Crystal record: Y2RhAgAl4 (Amm2)

The starting structure is a calculated one from the Open Quantum Materials Database.

Our DFT code relaxed the cell in r2SCAN, with our DFT code's soft PAW datasets, plane waves to 500 eV, Gaussian smearing of 0.1 eV. That geometry also served for the hybrid HSE06 (our DFT code). A copy was also relaxed with PBEsol (our DFT code).

Computing times, on virtual CPUs of a shared AMD EPYC server
Method | k-points | One run
r2SCAN (our DFT code) | 5×9×9 | 97 s on 1 CPU
PBEsol (our DFT code) | 5×9×9 | 61 s on 1 CPU
MS0 (VASP) | 5×9×9 | not given
MS2 (GPAW) | 5×9×9 | not given
HSE06 (our DFT code) | 4×7×7 | 82 s on 4 CPUs
HISS+SOC (our DFT code) | 4×7×7 | 3.9 min on 12 CPUs
PBEsol+DMFT (w2dynamics) | 8×8×6 | not given
One run is the wall time to compute the 8-atom cell from scratch, at fixed geometry with those k-points, plus any analysis of its bands, orbitals and charges, which differs between methods. DMFT's k-points and times are for primitive cells, which can have fewer atoms, and one run covers its bands and all the iterations of its loop.

The resistivity is only the part that phonons cause in a perfect, ordered crystal, by the Boltzmann equation with harmonic phonons and no thermal expansion. In tests, half of 74 compounds measured 1.1 to 2 times r2SCAN's value, or 1.2 to 2.1 times PBEsol's, in part from their defects. A quarter measured more, carbides often several times as much, and a few about a third less than was computed. The mean over directions is the inverse of the mean conductivity, and is near a polycrystal's value. HSE06 tends to make a metal's bands too wide and its moments too large, so a GGA is often nearer to measurement. The density of states is a broadened average over interpolated bands, and can be 20% or more from the value at the Fermi level itself.

The crystal is orthorhombic (Amm2). Its primitive cell in POSCAR format:
Y2RhAgAl4
1.0
6.9482 0 0
0 2.1424 5.1647
0 -2.1424 5.1647
Al Y Rh Ag
4 2 1 1
Direct
0.189 0.7144 0.7144
0.811 0.7144 0.7144
0.2974 0.4263 0.4263
0.7026 0.4263 0.4263
0 0.0017 0.0017
0.5 0.143 0.143
0 0.2798 0.2798
0.5 0.8594 0.8594

Formation energy (eV/atom): r2SCAN gives −0.669, PBEsol gives −0.639
Volume per atom (Å³): r2SCAN gives 19.22, PBEsol gives 18.79
Resistivity from phonons at 300 K (mean over directions), in μΩ cm: r2SCAN gives 34.7, PBEsol gives 37.4
Bulk modulus (GPa): PBEsol gives 97
Density of states at E_F (states/eV per atom): r2SCAN gives 0.43, HSE06 gives 0.35, PBEsol gives 0.51

It has no band gap in r2SCAN. It has none in HSE06 or HISS+SOC either. Dynamical mean-field theory (PBEsol+DMFT in w2dynamics; U = 4.5 eV and J = 0.67 eV on Rh d) describes the paramagnet at 600 K. Such results depend on U and J. The paramagnet is a Fermi liquid. It has a mass enhancement of 1.0 and no large unscreened d moment.

At 0 K, r2SCAN finds no imaginary vibration in a supercell of 144 atoms.